BaCa3Rh8In4 (R-3m)

This crystal was derived from BaRh2In (R-3m) by replacing 75% of the Ba by Ca in an ordered pattern.

How was it computed?
We optimised the atoms and lattice with plane-wave r2SCAN in VASP, keeping the symmetry. For comparison we relaxed it with PBEsol (VASP) and the machine-learned potential SevenNet-l3i5.

Computing times, on virtual CPUs of a shared Intel Xeon server
Method | k-points | One run
r2SCAN (VASP) | 5×5×5 | not given
r2SCAN (GPAW) | 5×5×5 | 20 min on 8 CPUs
PBEsol (VASP) | 5×5×5 | not given
SevenNet-l3i5 | n/a | under 1 s on 1 CPU
One run is the wall time to compute the 16-atom cell from scratch, at fixed geometry with those k-points, plus any analysis of its bands, orbitals and charges, which differs between methods.

The density of states is a broadened average over interpolated bands, and can be 20% or more from the value at the Fermi level itself.

What does the calculation predict?
Method | Formation energy (eV/atom) | Volume per atom (Å³) | Bulk modulus (GPa) | Density of states within 0.4 eV of E_F (states/eV per atom)
r2SCAN | −0.369 | 23.60 | n/a | 0.71
PBEsol | −0.259 | 22.87 | n/a | 0.79
SevenNet-l3i5 | −0.334 | 22.77 | 51 | n/a

It has no band gap in r2SCAN, and the states at the Fermi level are mainly Rh d.

What is known of its stability?
At 0 K, SevenNet-l3i5 finds a vibration that is very soft or unstable. Its r2SCAN energy of mixing from BaRh2In and CaRh2In in the R-3m structure is +9 meV/atom.

Where are the atoms?
Trigonal, R-3m (No. 166, hexagonal axes), with a = 9.232 Å, c = 15.345 Å
Rh 18h (0.1661, 0.3322, 0.0117), 6c (0, 0, 0.3083)
In 9e (0, 1/2, 0), 3a (0, 0, 0)
Ca 9d (0, 1/2, 1/2)
Ba 3b (0, 0, 1/2)